Relaxed structures: Ca2MnPd9

One point defect at a time was put into Ca2MnPd9: Ca vacancy; Pd vacancy (site 1 of 4); Pd vacancy (site 3 of 4). The perfect cell has 24 atoms. Its lattice was held, and the atoms relaxed.

Ca2MnPd9 (P4/mmm), spin-polarized, relaxed in r2SCAN:
{"group": "P4/mmm", "cell": {"a": 4.039, "c": 12.021}, "sites": [["Ca", "2g", 0, 0, 0.3282], ["Mn", "1a", 0, 0, 0], ["Pd", "1c", 0.5, 0.5, 0], ["Pd", "2e", 0, 0.5, 0.5], ["Pd", "2h", 0.5, 0.5, 0.327], ["Pd", "4i", 0, 0.5, 0.1526]]}

Ca2MnPd9 (P4/mmm), spin-polarized, relaxed in PBEsol:
{"group": "P4/mmm", "cell": {"a": 3.996, "c": 11.881}, "sites": [["Ca", "2g", 0, 0, 0.328], ["Mn", "1a", 0, 0, 0], ["Pd", "1c", 0.5, 0.5, 0], ["Pd", "2e", 0, 0.5, 0.5], ["Pd", "2h", 0.5, 0.5, 0.3266], ["Pd", "4i", 0, 0.5, 0.1519]]}

A neutral Ca vacancy in Ca2MnPd9 (P4/mmm), 24-atom cell, spin-polarized, relaxed in r2SCAN:
{"group": "I4mm", "cell": {"a": 5.713, "c": 24.043}, "sites": [["Ca", "2a", 0, 0, 0.3352], ["Ca", "2a", 0, 0, 0.6645], ["Ca", "2a", 0, 0, 0.831], ["Mn", "2a", 0, 0, 0.0008], ["Mn", "2a", 0, 0, 0.5054], ["Pd", "4b", 0, 0.5, 0.0026], ["Pd", "4b", 0, 0.5, 0.1628], ["Pd", "4b", 0, 0.5, 0.3345], ["Pd", "8c", 0.2407, 0.2407, 0.2446], ["Pd", "8c", 0.2427, 0.2427, 0.0809], ["Pd", "8c", 0.2499, 0.2499, 0.9243]]}

A neutral Ca vacancy in Ca2MnPd9 (P4/mmm), 24-atom cell, spin-polarized, relaxed in PBEsol:
{"group": "I4mm", "cell": {"a": 5.651, "c": 23.763}, "sites": [["Ca", "2a", 0, 0, 0.3355], ["Ca", "2a", 0, 0, 0.6642], ["Ca", "2a", 0, 0, 0.8314], ["Mn", "2a", 0, 0, 0.0009], ["Mn", "2a", 0, 0, 0.505], ["Pd", "4b", 0, 0.5, 0.0027], ["Pd", "4b", 0, 0.5, 0.1628], ["Pd", "4b", 0, 0.5, 0.3346], ["Pd", "8c", 0.2407, 0.2407, 0.2445], ["Pd", "8c", 0.2432, 0.2432, 0.0805], ["Pd", "8c", 0.2499, 0.2499, 0.9248]]}

A neutral Pd vacancy (site 1 of 4) in Ca2MnPd9 (P4/mmm), 24-atom cell, spin-polarized, relaxed in r2SCAN:
{"group": "I4/mmm", "cell": {"a": 5.713, "c": 24.043}, "sites": [["Ca", "8g", 0, 0.5, 0.163], ["Mn", "4c", 0, 0.5, 0], ["Pd", "2b", 0, 0, 0.5], ["Pd", "4e", 0, 0, 0.1618], ["Pd", "4e", 0, 0, 0.3386], ["Pd", "8f", 0.25, 0.25, 0.25], ["Pd", "16m", 0.2425, 0.2425, 0.073]]}

A neutral Pd vacancy (site 1 of 4) in Ca2MnPd9 (P4/mmm), 24-atom cell, spin-polarized, relaxed in PBEsol:
{"group": "I4/mmm", "cell": {"a": 5.651, "c": 23.763}, "sites": [["Ca", "8g", 0, 0.5, 0.1626], ["Mn", "4c", 0, 0.5, 0], ["Pd", "2b", 0, 0, 0.5], ["Pd", "4e", 0, 0, 0.1617], ["Pd", "4e", 0, 0, 0.3392], ["Pd", "8f", 0.25, 0.25, 0.25], ["Pd", "16m", 0.2419, 0.2419, 0.0721]]}

A neutral Pd vacancy (site 3 of 4) in Ca2MnPd9 (P4/mmm), 24-atom cell, spin-polarized, relaxed in r2SCAN:
{"group": "I4mm", "cell": {"a": 5.713, "c": 24.043}, "sites": [["Ca", "4b", 0, 0.5, 0.1643], ["Ca", "4b", 0, 0.5, 0.3365], ["Mn", "4b", 0, 0.5, 0.4994], ["Pd", "2a", 0, 0, 0], ["Pd", "2a", 0, 0, 0.3357], ["Pd", "2a", 0, 0, 0.4994], ["Pd", "2a", 0, 0, 0.6637], ["Pd", "2a", 0, 0, 0.8376], ["Pd", "8c", 0.2494, 0.2494, 0.5757], ["Pd", "8c", 0.2497, 0.2497, 0.4235], ["Pd", "8c", 0.25, 0.25, 0.2508]]}

A neutral Pd vacancy (site 3 of 4) in Ca2MnPd9 (P4/mmm), 24-atom cell, spin-polarized, relaxed in PBEsol:
{"group": "I4mm", "cell": {"a": 5.651, "c": 23.763}, "sites": [["Ca", "4b", 0, 0.5, 0.1642], ["Ca", "4b", 0, 0.5, 0.3366], ["Mn", "4b", 0, 0.5, 0.4993], ["Pd", "2a", 0, 0, 0], ["Pd", "2a", 0, 0, 0.3361], ["Pd", "2a", 0, 0, 0.4991], ["Pd", "2a", 0, 0, 0.6636], ["Pd", "2a", 0, 0, 0.8376], ["Pd", "8c", 0.249, 0.249, 0.5751], ["Pd", "8c", 0.2499, 0.2499, 0.4238], ["Pd", "8c", 0.25, 0.25, 0.7511]]}
